Computed properties of Cr2Rh5Pt (I4/mmm)

Cr2Rh5Pt was modelled from Fe2Rh5Pt (I4/mmm) by replacing Fe by Cr.

Method
VASP relaxed the cell in PBEsol, with PBE PAW potentials (Cr_pv, Rh_pv, Pt), a 500 eV cutoff, Gaussian smearing of 0.1 eV. A copy was also relaxed with the machine-learned potential PET-OMat-S.

Computing times, on virtual CPUs of a shared AMD EPYC server
Method | k-points | One run
PBEsol (VASP) | 9×9×9 | not given
PET-OMat-S | n/a | under 1 s on 1 CPU
PBEsol+DMFT (w2dynamics) | 10×10×10 | 18 min on 8 CPUs
One run is the wall time to compute the 8-atom cell from scratch, at fixed geometry with those k-points, plus any analysis of its bands, orbitals and charges, which differs between methods. DMFT's k-points and times are for primitive cells, which can have fewer atoms, and one run covers its bands and all the iterations of its loop.

The anisotropy is the energy with the spins across an axis, as a mean over such directions, less that with them along it. Here that axis is the crystal's main axis of symmetry. It is the spin-orbit part alone, with no dipolar or shape energy, for a perfectly ordered crystal at 0 K, from the magnetic force theorem on a finer k-mesh than the one listed (in the first method, 17×17×17). In tests on 17 metals, PBEsol gave the measured sign for 16, but came within a factor of two for only 10. Bulk Cr2Rh5Pt was computed with parallel spins. At its relaxed geometry under PBEsol, one antiparallel start ends about 35 meV per magnetic atom higher, and no other order was tried.

Structure
The crystal is tetragonal (I4/mmm). Its primitive cell in POSCAR format:
Cr2Rh5Pt
1.0
2.6599 -2.6599 3.7513
-2.6599 2.6599 3.7513
-2.6599 -2.6599 -3.7513
Cr Rh Pt
2 5 1
Direct
0.5 0 0.5
0 0.5 0.5
0 0 0
0.5 0.5 0.5
0.5 0 0
0 0 0.5
0 0.5 0
0.5 0.5 0

Stability
At 0 K, PET-OMat-S finds no imaginary vibration in a supercell of 64 atoms.

Properties
Property | PBEsol | PET-OMat-S
Spin moment per atom (μB) | 0.35 | n/a
Volume per atom (Å³) | 13.27 | 13.82
Magnetocrystalline anisotropy (positive for an easy axis), in meV/atom | 0.135 | n/a
Magnetocrystalline anisotropy per volume (positive for an easy axis), in MJ/m³ | 1.63 | n/a

It has no band gap in PBEsol, and the states at the Fermi level are mainly Rh d and Cr d. Dynamical mean-field theory (PBEsol+DMFT in w2dynamics; U = 4.5 eV and J = 0.7 eV on Cr d; U = 4.5 eV and J = 0.67 eV on Rh d) describes the paramagnet at 600 K. Such results depend on U and J. The paramagnet is a metal whose quasiparticles are damped, so its mass enhancement is rough. It has a mass enhancement of 2.8 and unscreened d moments of up to 1.9 μB.